Relaxed structures: WMo3N4

In WMo3N4, every Mo atom was replaced by Ti or Ru. Each began in the structure of WMo3N4, and the atoms and the lattice relaxed within its symmetry.

WTi3N4 (P-3m1), relaxed in LDA (VASP):
{"group": "P-3m1", "cell": {"a": 2.864, "c": 10.67}, "sites": [["N", "2d", "1/3", "2/3", 0.1322], ["N", "2d", "1/3", "2/3", 0.6202], ["Ti", "1b", 0, 0, 0.5], ["Ti", "2c", 0, 0, 0.2573], ["W", "1a", 0, 0, 0]]}

WRu3N4 (P-3m1), held on the lattice of WMo3N4, relaxed in LDA (VASP):
{"group": "P-3m1", "cell": {"a": 2.821, "c": 11.276}, "sites": [["N", "2d", "1/3", "2/3", 0.119], ["N", "2d", "1/3", "2/3", 0.6298], ["Ru", "1b", 0, 0, 0.5], ["Ru", "2c", 0, 0, 0.256], ["W", "1a", 0, 0, 0]]}
